Crystal record: ZrHf2Ta2Co (I-4m2)

This crystal was built from ZrTi4Co (P4/mmm) by replacing Ti by Hf, then replacing 50% of the Hf by Ta in an ordered pattern.

The DFT code relaxed the cell in PBEsol, with the DFT code's soft PAW datasets, plane waves to 420 eV, Gaussian smearing of 0.1 eV. That geometry also served for the hybrid HSE06. A copy was also relaxed with the machine-learned potential SevenNet-0.

Computing times, on virtual CPUs of a shared Intel Xeon server
Method | k-points | One run
PBEsol | 7×7×7 | 4.2 min on 4 CPUs
r2SCAN | 7×7×7 | 2.1 min on 6 CPUs
HSE06 | 7×7×7 | 6.2 min on 16 CPUs
SevenNet-0 | n/a | under 1 s on 1 CPU
One run is the wall time to compute the 12-atom cell from scratch, at fixed geometry with those k-points, plus any analysis of its bands, orbitals and charges, which differs between methods.

HSE06 tends to make a metal's bands too wide and its moments too large, so a GGA is often nearer to measurement. The density of states is a broadened average over interpolated bands, and can be 20% or more from the value at the Fermi level itself. The spins were started parallel, and another order may lie lower.

The crystal is tetragonal (I-4m2). Its primitive cell in fractional coordinates:
a, b, c = 4.438, 4.438, 11.488 Å; α, β, γ = 101.14°, 101.14°, 90°
Ta 0.1799 0.1799 0.3597
Ta 0.8201 0.8201 0.6403
Ta 0.096 0.596 0.192
Ta 0.404 0.904 0.808
Hf 0.6837 0.6837 0.3674
Hf 0.3163 0.3163 0.6326
Hf 0.5938 0.0938 0.1876
Hf 0.9062 0.4062 0.8124
Co 0.25 0.75 0.5
Co 0.75 0.25 0.5
Zr 0 0 0
Zr 0.5 0.5 0

At 0 K, SevenNet-0 finds no imaginary vibration in a supercell of 48 atoms. Its PBEsol energy of mixing from ZrHf4Co and ZrTa4Co in the P4/mmm structure is +25 meV/atom.

Formation energy (eV/atom): PBEsol gives −0.010, SevenNet-0 gives −0.040
Spin moment per atom (μB): PBEsol gives 0.00, HSE06 gives 0.17
Volume per atom (Å³): PBEsol gives 18.13, SevenNet-0 gives 19.06
Bulk modulus (GPa): SevenNet-0 gives 139
Density of states within 0.4 eV of E_F (states/eV per atom): PBEsol gives 1.06, HSE06 gives 0.78

It has no band gap in PBEsol. It has none in HSE06 either.